Tetragonal SrZrO2Te from first principles

SrZrO2Te was derived from SrZrO2S (P4mm) by replacing S by Te.

How was it computed?
We optimised the atoms and lattice with plane-wave r2SCAN in VASP, keeping the symmetry. We then ran the hybrid HSE06 (VASP) on the result.

Computing times, on virtual CPUs of a shared Intel Xeon server
Method | k-points | One run
r2SCAN (VASP) | 6×6×4 | 72 s on 1 CPU
TASK (VASP) | 6×6×4 | 70 s on 1 CPU
rSCAN (VASP) | 6×6×4 | 94 s on 1 CPU
DD-r2SCANH (VASP) | 4×4×3 | 5.2 min on 2 CPUs
HSE06 (VASP) | 4×4×3 | 7.4 min on 2 CPUs
One run is the wall time to compute the 5-atom cell from scratch, at fixed geometry with those k-points, plus any analysis of its bands, orbitals and charges, which differs between methods. One run of DD-r2SCANH (VASP) leaves out the run for its permittivity. Semilocal runs correct the energies, forces and stresses of HSE06 (VASP) for a coarse k-mesh, and a single run's time leaves them out.

Spin-orbit coupling is left out of the gap, though the crystal holds Te. A mobility here is the drift mobility that phonons alone allow, with no impurities, defects or alloy disorder; a Hall mobility can be 0.6 to 2 times that. It is from the Boltzmann equation at the r2SCAN geometry, with bands fitted to a separate HSE06 run and spin–orbit coupling added. The phonons and couplings are PBEsol's, as the program for them takes no meta-GGA. The phonons are adjusted to match the speeds of sound and zone-centre vibrations of r2SCAN (VASP), and PBEsol's permittivity is lowered by a rule tuned to measured ones. In tests with r2SCAN the mobility was 0.7 to 1.2 times the highest measured one for the purest crystals (Si, Ge, GaAs and InP). Across 33 crystals this ratio was typically 1.3, as it was with PBEsol, and between 0.8 and 5 in four cases out of five. A change of under about 10% can be numerical. For holes, two kinds of valley lie so close in energy that HSE06's usual error could change the mobility greatly. The HSE06 k-mesh is coarse, which can put its gap about 0.05 eV off.

Where are the atoms?
The crystal is tetragonal (P4mm). Its primitive cell in JSON:
{"lattice_angstrom": [[4.0725, 0.0, 0.0], [0.0, 4.0725, 0.0], [0.0, 0.0, 6.4919]], "species": ["O", "O", "Te", "Sr", "Zr"], "fractional": [[0.5, 0.0, 0.2737], [0.0, 0.5, 0.2737], [0.5, 0.5, 0.7818], [0.0, 0.0, 0.0341], [0.5, 0.5, 0.3539]]}

What does the calculation predict?
Band gap (eV): r2SCAN gives 1.44, HSE06 gives 1.85
Formation energy (eV/atom): r2SCAN gives −2.867
Volume per atom (Å³): r2SCAN gives 21.53
Electron mobility at 300 K (mean over directions), in cm²/(V s): r2SCAN gives 50.1

In r2SCAN the gap is indirect; the valence edge is mainly Te p; the conduction edge is mainly Zr d. Local-orbital WC in the program PySCF disagrees on the band gap, giving 0.92 eV.

What is known of its stability?
At 0 K, r2SCAN finds no imaginary vibration at the zone centre.